Trigonal Ba3YHf2O9 from first principles

The starting structure is a calculated one from the Alexandria database (agm004672405).

How was it computed?
Our DFT code relaxed the cell in r2SCAN, with our DFT code's soft PAW datasets, plane waves to 500 eV, Gaussian smearing of 0.1 eV. That geometry also served for MN15-L (VASP). A copy was also relaxed with PBEsol (our DFT code) and the machine-learned potential MACE-MPA-0.

Computing times, on virtual CPUs of a shared AMD EPYC server
Method | k-points | One run
r2SCAN (our DFT code) | 6×6×4 | 68 s on 1 CPU
r2SCAN (VASP) | 6×6×4 | not given
PBEsol (our DFT code) | 6×6×4 | 43 s on 1 CPU
MN15-L (VASP) | 6×6×4 | not given
r2SCAN (our DFT code, second run) | 6×6×4 | 43 s on 1 CPU
HSE06 (our DFT code) | 6×6×4 | 77 s on 6 CPUs
HSE12s (our DFT code) | 6×6×4 | 51 s on 6 CPUs
MACE-MPA-0 | n/a | under 1 s on 1 CPU
One run is the wall time to compute the 15-atom cell from scratch, at fixed geometry with those k-points, plus any analysis of its bands, orbitals and charges, which differs between methods.

MN15-L is a nonseparable meta-GGA of the Minnesota family, fitted mostly to molecules. The density of states is a broadened average over interpolated bands, and can be 20% or more from the value at the Fermi level itself. A review of the runs doubts the density of states from HSE06 (our DFT code) and HSE12s (our DFT code), as a missing or small moment may come from starting with too little spin, or none.

Where are the atoms?
data_Ba3YHf2O9
_symmetry_space_group_name_H-M 'P-3m1'
_symmetry_Int_Tables_number 164
_cell_length_a 6.017
_cell_length_b 6.017
_cell_length_c 7.386
_cell_angle_alpha 90
_cell_angle_beta 90
_cell_angle_gamma 120
loop_
_atom_site_label
_atom_site_fract_x
_atom_site_fract_y
_atom_site_fract_z
O1 0 0.5 0
O2 0.3455 0.1728 0.3232
Y1 0 0 0.5
Ba1 0 0 0
Ba2 0.3333 0.6667 0.3343
Hf1 0.6667 0.3333 0.1626

What is known of its stability?
At 0 K, PBEsol finds it unstable, with imaginary vibration at the zone centre (down to 50i cm⁻¹), though the hybrid HSE06 in our DFT code finds no imaginary vibration at the zone centre.

What does the calculation predict?
Property | Method and value
Formation energy (eV/atom) | r2SCAN gives −3.425, PBEsol gives −3.214, MACE-MPA-0 gives −3.316
Bulk modulus (GPa) | PBEsol gives 139, MACE-MPA-0 gives 120
Density of states within 0.4 eV of E_F (states/eV per atom) | r2SCAN gives 0.69, PBEsol gives 0.70, MN15-L gives 0.59
Shear modulus (GPa) | PBEsol gives 77, MACE-MPA-0 gives 57